Relaxed structures: MgPd2Zn3

In MgPd2Zn3, every Pd atom was replaced by Ni, Ag or Pt. Each began in the structure of MgPd2Zn3, and the atoms and the lattice relaxed within its symmetry.

MgPd2Zn3 (P6/mmm), relaxed in r2SCAN+rVV10 (VASP):
{"group": "P6/mmm", "cell": {"a": 5.062, "c": 4.283}, "sites": [["Mg", "1a", 0, 0, 0], ["Pd", "2c", "1/3", "2/3", 0], ["Zn", "3g", 0, 0.5, 0.5]]}

MgPd2Zn3 (P6/mmm), relaxed in mBEEF (VASP):
{"group": "P6/mmm", "cell": {"a": 5.058, "c": 4.28}, "sites": [["Mg", "1a", 0, 0, 0], ["Pd", "2c", "1/3", "2/3", 0], ["Zn", "3g", 0, 0.5, 0.5]]}

MgPd2Zn3 (P6/mmm), relaxed in HISS (our DFT code):
{"group": "P6/mmm", "cell": {"a": 5.137, "c": 4.271}, "sites": [["Mg", "1a", 0, 0, 0], ["Pd", "2c", "1/3", "2/3", 0], ["Zn", "3g", 0, 0.5, 0.5]]}

MgPd2Zn3 (P6/mmm), relaxed in LDA (SIESTA):
{"group": "P6/mmm", "cell": {"a": 4.978, "c": 4.218}, "sites": [["Mg", "1a", 0, 0, 0], ["Pd", "2c", "1/3", "2/3", 0], ["Zn", "3g", 0, 0.5, 0.5]]}

MgNi2Zn3 (P6/mmm), relaxed in PBEsol (our DFT code):
{"group": "P6/mmm", "cell": {"a": 4.927, "c": 3.986}, "sites": [["Mg", "1a", 0, 0, 0], ["Ni", "2c", "1/3", "2/3", 0], ["Zn", "3g", 0, 0.5, 0.5]]}

MgNi2Zn3 (P6/mmm), relaxed in rev-vdW-DF2 (VASP):
{"group": "P6/mmm", "cell": {"a": 4.97, "c": 4.029}, "sites": [["Mg", "1a", 0, 0, 0], ["Ni", "2c", "1/3", "2/3", 0], ["Zn", "3g", 0, 0.5, 0.5]]}

MgNi2Zn3 (P6/mmm), relaxed in r2SCAN+rVV10 (VASP):
{"group": "P6/mmm", "cell": {"a": 4.921, "c": 3.998}, "sites": [["Mg", "1a", 0, 0, 0], ["Ni", "2c", "1/3", "2/3", 0], ["Zn", "3g", 0, 0.5, 0.5]]}

MgNi2Zn3 (P6/mmm), relaxed in mBEEF (VASP):
{"group": "P6/mmm", "cell": {"a": 4.907, "c": 4.041}, "sites": [["Mg", "1a", 0, 0, 0], ["Ni", "2c", "1/3", "2/3", 0], ["Zn", "3g", 0, 0.5, 0.5]]}

MgNi2Zn3 (P6/mmm), relaxed in HSE06 (our DFT code):
{"group": "P6/mmm", "cell": {"a": 5.007, "c": 4.006}, "sites": [["Mg", "1a", 0, 0, 0], ["Ni", "2c", "1/3", "2/3", 0], ["Zn", "3g", 0, 0.5, 0.5]]}

MgNi2Zn3 (P6/mmm), relaxed in HISS (our DFT code):
{"group": "P6/mmm", "cell": {"a": 4.995, "c": 3.982}, "sites": [["Mg", "1a", 0, 0, 0], ["Ni", "2c", "1/3", "2/3", 0], ["Zn", "3g", 0, 0.5, 0.5]]}

MgAg2Zn3 (P6/mmm), unstable to distortion according to a learned potential, relaxed in r2SCAN+rVV10 (VASP):
{"group": "P6/mmm", "cell": {"a": 5.116, "c": 4.464}, "sites": [["Ag", "2c", "1/3", "2/3", 0], ["Mg", "1a", 0, 0, 0], ["Zn", "3g", 0, 0.5, 0.5]]}

MgAg2Zn3 (P6/mmm), unstable to distortion according to a learned potential, relaxed in mBEEF (VASP):
{"group": "P6/mmm", "cell": {"a": 5.193, "c": 4.412}, "sites": [["Ag", "2c", "1/3", "2/3", 0], ["Mg", "1a", 0, 0, 0], ["Zn", "3g", 0, 0.5, 0.5]]}

MgAg2Zn3 (P6/mmm), unstable to distortion according to a learned potential, relaxed in HISS (our DFT code):
{"group": "P6/mmm", "cell": {"a": 5.209, "c": 4.484}, "sites": [["Ag", "2c", "1/3", "2/3", 0], ["Mg", "1a", 0, 0, 0], ["Zn", "3g", 0, 0.5, 0.5]]}

MgPt2Zn3 (P6/mmm), relaxed in PBEsol (our DFT code):
{"group": "P6/mmm", "cell": {"a": 5.096, "c": 4.249}, "sites": [["Mg", "1a", 0, 0, 0], ["Pt", "2c", "1/3", "2/3", 0], ["Zn", "3g", 0, 0.5, 0.5]]}

MgPt2Zn3 (P6/mmm), relaxed in rev-vdW-DF2 (VASP):
{"group": "P6/mmm", "cell": {"a": 5.132, "c": 4.298}, "sites": [["Mg", "1a", 0, 0, 0], ["Pt", "2c", "1/3", "2/3", 0], ["Zn", "3g", 0, 0.5, 0.5]]}

MgPt2Zn3 (P6/mmm), relaxed in r2SCAN+rVV10 (VASP):
{"group": "P6/mmm", "cell": {"a": 5.098, "c": 4.263}, "sites": [["Mg", "1a", 0, 0, 0], ["Pt", "2c", "1/3", "2/3", 0], ["Zn", "3g", 0, 0.5, 0.5]]}

MgPt2Zn3 (P6/mmm), relaxed in mBEEF (VASP):
{"group": "P6/mmm", "cell": {"a": 5.085, "c": 4.226}, "sites": [["Mg", "1a", 0, 0, 0], ["Pt", "2c", "1/3", "2/3", 0], ["Zn", "3g", 0, 0.5, 0.5]]}

MgPt2Zn3 (P6/mmm), relaxed in HSE06 (our DFT code):
{"group": "P6/mmm", "cell": {"a": 5.172, "c": 4.248}, "sites": [["Mg", "1a", 0, 0, 0], ["Pt", "2c", "1/3", "2/3", 0], ["Zn", "3g", 0, 0.5, 0.5]]}

MgPt2Zn3 (P6/mmm), relaxed in HISS (our DFT code):
{"group": "P6/mmm", "cell": {"a": 5.158, "c": 4.234}, "sites": [["Mg", "1a", 0, 0, 0], ["Pt", "2c", "1/3", "2/3", 0], ["Zn", "3g", 0, 0.5, 0.5]]}

MgPt2Zn3 (P6/mmm), relaxed in LDA (SIESTA):
{"group": "P6/mmm", "cell": {"a": 5.021, "c": 4.235}, "sites": [["Mg", "1a", 0, 0, 0], ["Pt", "2c", "1/3", "2/3", 0], ["Zn", "3g", 0, 0.5, 0.5]]}

MgNi2Zn3 (P6/mmm), held on the lattice of MgPd2Zn3, spin-polarized, relaxed in r2SCAN (our DFT code):
{"group": "P6/mmm", "cell": {"a": 5.083, "c": 4.282}, "sites": [["Mg", "1a", 0, 0, 0], ["Ni", "2c", "1/3", "2/3", 0], ["Zn", "3g", 0, 0.5, 0.5]]}

MgNi2Zn3 (P6/mmm), held on the lattice of MgPd2Zn3, spin-polarized, relaxed in PBEsol (our DFT code):
{"group": "P6/mmm", "cell": {"a": 5.061, "c": 4.262}, "sites": [["Mg", "1a", 0, 0, 0], ["Ni", "2c", "1/3", "2/3", 0], ["Zn", "3g", 0, 0.5, 0.5]]}

MgNi2Zn3 (P6/mmm), held on the lattice of MgPd2Zn3, spin-polarized, relaxed in rev-vdW-DF2 (VASP):
{"group": "P6/mmm", "cell": {"a": 5.098, "c": 4.315}, "sites": [["Mg", "1a", 0, 0, 0], ["Ni", "2c", "1/3", "2/3", 0], ["Zn", "3g", 0, 0.5, 0.5]]}

MgNi2Zn3 (P6/mmm), held on the lattice of MgPd2Zn3, spin-polarized, relaxed in r2SCAN+rVV10 (VASP):
{"group": "P6/mmm", "cell": {"a": 5.062, "c": 4.283}, "sites": [["Mg", "1a", 0, 0, 0], ["Ni", "2c", "1/3", "2/3", 0], ["Zn", "3g", 0, 0.5, 0.5]]}

MgNi2Zn3 (P6/mmm), held on the lattice of MgPd2Zn3, spin-polarized, relaxed in mBEEF (VASP):
{"group": "P6/mmm", "cell": {"a": 5.058, "c": 4.28}, "sites": [["Mg", "1a", 0, 0, 0], ["Ni", "2c", "1/3", "2/3", 0], ["Zn", "3g", 0, 0.5, 0.5]]}
